Relaxed structures: CoO

In CoO, every Co atom was replaced by Ni or Zn. Each began in the structure of CoO, and the atoms and the lattice relaxed within its symmetry.

CoO (Cmc21), spin-polarized, relaxed in PBEsol (VASP):
{"group": "Cmc2_1", "cell": {"a": 3.106, "b": 5.098, "c": 5.293}, "sites": [["Co", "4a", 0, 0.3429, 0.0085], ["O", "4a", 0, 0.3176, 0.3666]]}

NiO (Cmcm), spin-polarized, relaxed in PBEsol (VASP):
{"group": "Cmcm", "cell": {"a": 2.836, "b": 4.988, "c": 4.998}, "sites": [["Ni", "4b", 0, 0.5, 0], ["O", "4c", 0, 0.1709, 0.25]]}
